CsRb2Sn3Br9 (P-3m1)

CsRb2Sn3Br9 was built from CsSnBr3 (Pm-3m) by replacing 66.7% of the Cs by Rb in an ordered pattern.

The geometry is from PBE (VASP, 450 eV cutoff) under symmetry constraints. Single-point runs followed with the hybrid HSE06@PBE (GPAW) and rSCAN (GPAW). Values from the machine-learned potential SevenNet-0 follow a separate relaxation.

Computing times, on virtual CPUs of a shared server
Method | k-points | One run
PBE (VASP) | 3×3×3 | not given
rSCAN (GPAW) | 3×3×3 | 8.7 min on 4 CPUs
HSE06@PBE (GPAW) | 2×2×1 | 75 s on 4 CPUs
SevenNet-0 | n/a | under 1 s on 1 CPU
One run is the wall time to compute the 15-atom cell from scratch, at fixed geometry with those k-points, plus any analysis of its bands, orbitals and charges, which differs between methods.

A machine-learned potential finds that this structure, once disturbed, distorts and gains at least 14 meV per atom. The formation energy's elemental references include the Br2 molecule.

Property | Method and value
Band gap (eV) | PBE gives 0.63, HSE06@PBE gives 1.03, rSCAN gives 0.80
Formation energy (eV/atom) | PBE gives −1.288, SevenNet-0 gives −1.317
Volume per atom (Å³) | PBE gives 40.63, SevenNet-0 gives 40.42
Harmonic-mean electron mass (m_e) | PBE gives 0.133
Harmonic-mean hole mass (m_e) | PBE gives 0.07

In PBE the gap is direct in this ordered cell; the valence edge is mainly Br p and Sn s; the conduction edge is mainly Sn p.

At 0 K, SevenNet-0 finds it unstable, with imaginary vibration at the zone centre (down to 26i cm⁻¹).

data_CsRb2Sn3Br9
_symmetry_space_group_name_H-M 'P-3m1'
_symmetry_Int_Tables_number 164
_cell_length_a 8.304
_cell_length_b 8.304
_cell_length_c 10.206
_cell_angle_alpha 90
_cell_angle_beta 90
_cell_angle_gamma 120
loop_
_atom_site_label
_atom_site_fract_x
_atom_site_fract_y
_atom_site_fract_z
Br1 0.3371 0.1685 0.337
Br2 0 0.5 0
Sn1 0 0 0.5
Sn2 0.6667 0.3333 0.1637
Rb1 0.3333 0.6667 0.3633
Cs1 0 0 0

Sn has 6 Br at 2.92 to 2.96 Å.